MgHgTeSe (Cm)

This crystal was derived from MgHgSe2 (Cm) by replacing 50% of the Se by Te in an ordered pattern.

The geometry is from HSE06 (our DFT code, 420 eV cutoff) under symmetry constraints. Single-point runs followed with TASK (VASP). Values from r2SCAN (our DFT code) and the machine-learned potential SevenNet-0 follow a separate relaxation.

Computing times, on virtual CPUs of a shared AMD EPYC server
Method | k-points | One run
HSE06 (our DFT code) | 4×4×2 | 71 s on 2 CPUs
r2SCAN (our DFT code) | 6×6×4 | 2.1 min on 1 CPU
TASK (VASP) | 6×6×4 | not given
r2SCAN+rVV10 (VASP) | 6×6×4 | not given
r2SCANh (VASP) | 3×3×2 | not given
SevenNet-0 | n/a | under 1 s on 1 CPU
One run is the wall time to compute the 8-atom cell from scratch, at fixed geometry with those k-points, plus any analysis of its bands, orbitals and charges, which differs between methods. Semilocal runs correct the energies, forces and stresses of HSE06 (our DFT code) for a coarse k-mesh, and a single run's time leaves them out.

Spin-orbit coupling is left out of the properties listed below, though the crystal holds Hg and Te. TASK is a meta-GGA for band gaps, whose exchange depends strongly on the kinetic energy density, with LDA correlation. The HSE06 k-mesh is coarse, which can put its gap about 0.05 eV off.

Band gap (eV): HSE06 gives 1.30, r2SCAN gives 0.94, TASK gives 1.57
Formation energy (eV/atom): HSE06 gives −0.763, r2SCAN gives −0.743, SevenNet-0 gives −0.624
Volume per atom (Å³): HSE06 gives 30.92, r2SCAN gives 30.94, SevenNet-0 gives 31.91
Bulk modulus (GPa): SevenNet-0 gives 39
Harmonic-mean electron mass (m_e): r2SCAN gives 0.115, TASK gives 0.184
Shear modulus (GPa): SevenNet-0 gives 12
Debye temperature from elasticity (K): SevenNet-0 gives 157

In HSE06 the gap is direct. OptB86b-vdW in the program VASP disagrees on the band gap, giving 0.49 eV. PBEsol in our DFT code disagrees on the band gap, giving 0.52 eV.

At 0 K, HSE06 finds no imaginary vibration at the zone centre. Its HSE06 energy of mixing from MgHgSe2 and MgHgTe2 in the Cm structure is −7 meV/atom.

Monoclinic, Cm (No. 8), with a = 14.738 Å, b = 4.470 Å, c = 7.640 Å, β = 100.6°
Mg 2a (0.9953, 0, 0.013), 2a (0.2621, 0, 0.770)
Te 2a (0.0700, 0, 0.699), 2a (0.3117, 0, 0.432)
Se 2a (0.5563, 0, 0.167), 2a (0.8170, 0, 0.930)
Hg 2a (0.5075, 0, 0.489), 2a (0.7424, 0, 0.231)